Relaxed structures: K2SnF6

In K2SnF6, a fraction x of the K atoms was replaced by Cs. Every composition used one cell of 9 atoms with 2 of these sites, and the atoms and the lattice relaxed.

K2SnF6 (P-3m1), relaxed in PBEsol (Quantum ESPRESSO):
{"group": "P-3m1", "cell": {"a": 5.88, "c": 4.644}, "sites": [["F", "6i", 0.1633, 0.3267, 0.2327], ["K", "2d", "1/3", "2/3", 0.6942], ["Sn", "1a", 0, 0, 0]]}

K2SnF6 (P-3m1), relaxed in LDA (GPAW):
{"group": "P-3m1", "cell": {"a": 5.698, "c": 4.432}, "sites": [["F", "6i", 0.1669, 0.3339, 0.2381], ["K", "2d", "1/3", "2/3", 0.707], ["Sn", "1a", 0, 0, 0]]}

K2SnF6 (P-3m1), relaxed in TPSS (VASP):
{"group": "P-3m1", "cell": {"a": 6.034, "c": 4.807}, "sites": [["F", "6i", 0.1606, 0.3212, 0.228], ["K", "2d", "1/3", "2/3", 0.6934], ["Sn", "1a", 0, 0, 0]]}

CsKSnF6 (P3m1), relaxed in PBEsol (Quantum ESPRESSO):
{"group": "P3m1", "cell": {"a": 6.126, "c": 4.861}, "sites": [["Cs", "1a", 0, 0, 0.2993], ["F", "3d", 0.019, 0.5095, 0.2302], ["F", "3d", 0.178, 0.3559, 0.7788], ["K", "1c", "2/3", "1/3", 0.6674], ["Sn", "1b", "1/3", "2/3", 0.0061]]}

CsKSnF6 (P3m1), relaxed in LDA (GPAW):
{"group": "P3m1", "cell": {"a": 5.962, "c": 4.652}, "sites": [["Cs", "1a", 0, 0, 0.2938], ["F", "3d", 0.0122, 0.5061, 0.2342], ["F", "3d", 0.1764, 0.3527, 0.7718], ["K", "1c", "2/3", "1/3", 0.6808], ["Sn", "1b", "1/3", "2/3", 0.0074]]}

CsKSnF6 (P3m1), relaxed in TPSS (VASP):
{"group": "P3m1", "cell": {"a": 6.279, "c": 5.049}, "sites": [["Cs", "1a", 0, 0, 0.2996], ["F", "3d", 0.0235, 0.5117, 0.2196], ["F", "3d", 0.1802, 0.3603, 0.7813], ["K", "1c", "2/3", "1/3", 0.6951], ["Sn", "1b", "1/3", "2/3", 0.0025]]}

Cs2SnF6 (P-3m1), relaxed in PBEsol (Quantum ESPRESSO):
{"group": "P-3m1", "cell": {"a": 6.284, "c": 5.01}, "sites": [["Cs", "2d", "1/3", "2/3", 0.6987], ["F", "6i", 0.1524, 0.3048, 0.2191], ["Sn", "1a", 0, 0, 0]]}

Cs2SnF6 (P-3m1), relaxed in TPSS (VASP):
{"group": "P-3m1", "cell": {"a": 6.457, "c": 5.241}, "sites": [["Cs", "2d", "1/3", "2/3", 0.7045], ["F", "6i", 0.1497, 0.2993, 0.2122], ["Sn", "1a", 0, 0, 0]]}
